Relaxed structures: Sc3BiO6

A uniaxial stress strained Sc3BiO6 along [0001]. Positive strain is tensile. The atoms and the rest of the lattice relaxed, so that the only stress is the imposed one.

Sc3BiO6 (R3), +0.5% uniaxial strain along [0001], relaxed in PBEsol (VASP):
{"group": "R3", "cell": {"a": 5.492, "c": 14.425}, "sites": [["Bi", "3a", 0, 0, 0.9981], ["O", "9b", 0.03, 0.6761, 0.786], ["O", "9b", 0.0839, 0.3621, 0.2826], ["Sc", "3a", 0, 0, 0.2168], ["Sc", "3a", 0, 0, 0.511], ["Sc", "3a", 0, 0, 0.722]]}

Sc3BiO6 (R3), +1% uniaxial strain along [0001], relaxed in PBEsol (VASP):
{"group": "R3", "cell": {"a": 5.486, "c": 14.497}, "sites": [["Bi", "3a", 0, 0, 0.9985], ["O", "9b", 0.0296, 0.6762, 0.786], ["O", "9b", 0.0837, 0.3619, 0.2825], ["Sc", "3a", 0, 0, 0.2166], ["Sc", "3a", 0, 0, 0.5113], ["Sc", "3a", 0, 0, 0.7218]]}

Sc3BiO6 (R3), +1.5% uniaxial strain along [0001], relaxed in PBEsol (VASP):
{"group": "R3", "cell": {"a": 5.479, "c": 14.569}, "sites": [["Bi", "3a", 0, 0, 0.9989], ["O", "9b", 0.0292, 0.6762, 0.786], ["O", "9b", 0.0834, 0.3616, 0.2824], ["Sc", "3a", 0, 0, 0.2163], ["Sc", "3a", 0, 0, 0.5116], ["Sc", "3a", 0, 0, 0.7217]]}

Sc3BiO6 (R3), +1.5% uniaxial strain along [0001], other dimensions held, relaxed in PBEsol (VASP):
{"group": "R3", "cell": {"a": 5.499, "c": 14.569}, "sites": [["Bi", "3a", 0, 0, 0.0008], ["O", "9b", 0.0096, 0.6961, 0.8807], ["O", "9b", 0.0286, 0.4166, 0.051], ["Sc", "3a", 0, 0, 0.2783], ["Sc", "3a", 0, 0, 0.4884], ["Sc", "3a", 0, 0, 0.7834]]}
